Relaxed structures: Li3AgBe4P4

One point defect at a time was put into Li3AgBe4P4: P vacancy (site 1 of 3); P vacancy (site 2 of 3); Be-on-P antisite (site 3 of 3). The perfect cell has 24 atoms. Its lattice was held, and the atoms relaxed.

A neutral P vacancy (site 1 of 3) in Li3AgBe4P4 (I4mm), 24-atom cell, spin-polarized, relaxed in PBE (GPAW):
23
Lattice="3.6318 0 6.1523 -3.6318 0 6.1523 0 -7.2636 0" pbc="T T T"
P 0.019 -5.456 1.181
P 0.019 -1.808 1.181
Li -0.08 -5.369 3.809
Li -0.08 -1.894 3.809
P 1.816 -3.632 4.632
Ag 1.816 0 4.633
P -1.816 0 4.661
P -1.816 -3.632 4.784
Be -1.816 -5.489 6.036
Be 0.049 -3.632 6.025
Be -1.816 -1.775 6.036
Be 1.816 -5.293 6.115
Be 1.816 -1.97 6.115
Be -3.509 0 6.117
Be -0.123 0 6.117
P -0.019 -5.456 7.334
P -0.019 -1.808 7.334
Li 1.816 0 8.122
Li -1.816 -3.632 8.176
Ag 1.816 -3.632 8.448
Li 0.08 -5.369 9.961
Li 0.08 -1.894 9.961
Be -0.049 -3.632 12.178

A neutral P vacancy (site 2 of 3) in Li3AgBe4P4 (I4mm), 24-atom cell, spin-polarized, relaxed in PBE (GPAW):
23
Lattice="3.6318 0 6.1523 -3.6318 0 6.1523 0 -7.2636 0" pbc="T T T"
P -0.018 -5.459 1.279
P -0.018 -1.804 1.279
Li 0.007 -5.422 3.96
Li 0.007 -1.842 3.96
P 1.816 -3.632 4.756
P -1.816 -3.632 4.927
P 1.816 0 4.869
Be 1.816 -5.413 6.106
Be 0.044 -3.632 6.147
Be 3.588 -3.632 6.147
Be 1.816 -1.851 6.106
Be -1.816 -5.506 6.212
Be -1.816 -1.757 6.212
Be -3.566 0 6.166
Be -0.066 0 6.166
P 0.018 -5.459 7.432
P 0.018 -1.804 7.432
Li 1.816 0 8.073
Li -1.816 -3.632 8.255
Ag 1.816 -3.632 8.602
Ag -1.816 0 8.556
Li -0.007 -5.422 10.113
Li -0.007 -1.842 10.113

A neutral Be-on-P antisite (site 3 of 3) in Li3AgBe4P4 (I4mm), 24-atom cell, relaxed in PBE (GPAW):
24
Lattice="3.6318 0 6.1523 -3.6318 0 6.1523 0 -7.2636 0" pbc="T T T"
Be 0.017 -7.256 0.035
Be -0.017 -3.64 0.035
P 0 -5.448 1.307
P 0 -1.816 1.31
Li 0 -5.448 3.912
Li 0 -1.816 3.948
P -1.846 -7.217 4.763
P 1.846 -3.679 4.763
P -1.797 -3.574 4.887
P 1.797 -0.058 4.887
Be 0.101 -3.602 6.087
Be 1.794 -1.924 6.096
Be -1.794 -1.708 6.096
Be -0.101 -0.03 6.087
Be -1.83 -5.455 6.163
Be 1.83 -5.44 6.163
P 0 -5.448 7.429
Be 0 -1.816 7.404
Li -1.802 -3.63 8.301
Li 1.802 -0.002 8.301
Ag 1.426 -3.271 8.51
Ag -1.426 -0.36 8.51
Li 0 -5.448 10.055
Li 0 -1.816 10.301
